Crystal record: Co4Pt (Immm)

Co4Pt was modelled from Co4Ni (Immm) by replacing Ni by Pt.

Method
r2SCAN: meta-GGA DFT, gave the structure
PBEsol: plane-wave DFT, relaxed for itself
PET-OMat-S: machine-learned potential, relaxed for itself

Computing times, on virtual CPUs of a shared AMD EPYC server
Method | k-points | One run
r2SCAN | 15×15×15 | 2.7 min on 2 CPUs
PBEsol | 15×15×15 | 1.7 min on 2 CPUs
r2SCAN+rVV10 | 15×15×15 | 1.8 min on 2 CPUs
PET-OMat-S | n/a | under 1 s on 1 CPU
PBEsol+DMFT (w2dynamics) | 14×14×14 | not given
One run is the wall time to compute the 5-atom cell from scratch, at fixed geometry with those k-points, plus any analysis of its bands, orbitals and charges, which differs between methods. DMFT's k-points and times are for primitive cells, which can have fewer atoms, and one run covers its bands and all the iterations of its loop.

r2SCAN tends to overstate a metal's moments. Bulk Co4Pt was computed with parallel spins. At its relaxed geometry under PBEsol, the lower of two antiparallel starts ends about 20 meV per magnetic atom higher, and no other order was tried.

Structure
The crystal is orthorhombic (Immm). Its primitive cell in POSCAR format:
Co4Pt
1.0
0 0 -2.6221
0 -3.4766 0
-6.5116 1.7383 1.311
Co Pt
4 1
Direct
0.7967 0.7967 0.5934
0.2033 0.2033 0.4066
0.6122 0.6122 0.2243
0.3878 0.3878 0.7757
0 0 0

Properties
Property | Method and value
Formation energy (eV/atom) | r2SCAN gives −0.060, PBEsol gives −0.012, PET-OMat-S gives −0.028
Spin moment per atom (μB) | r2SCAN gives 1.61, PBEsol gives 1.41
Volume per atom (Å³) | r2SCAN gives 11.87, PBEsol gives 11.49, PET-OMat-S gives 11.96
Bulk modulus (GPa) | PBEsol gives 245, PET-OMat-S gives 166

It has no band gap in r2SCAN, and the states at the Fermi level are mainly Co d. The hybrid HSE06 in a DFT program has no result, as it relaxes the crystal to another structure. The hybrid HSEsol in a DFT program has no result, as it relaxes the crystal to another structure. Dynamical mean-field theory (PBEsol+DMFT in w2dynamics; U = 7.3 eV and J = 0.88 eV on Co d) describes the paramagnet at 600 K. Such results depend on U and J. The paramagnet is a metal whose quasiparticles are damped, so its mass enhancement is rough. It has a mass enhancement of 2.7 and unscreened d moments of up to 1.0 μB.

Experiment
A sample of this composition has been made, with a cell that fits P63/mmc (Buschow et al., 1983).

Stability
At 0 K, r2SCAN finds no imaginary vibration at the zone centre.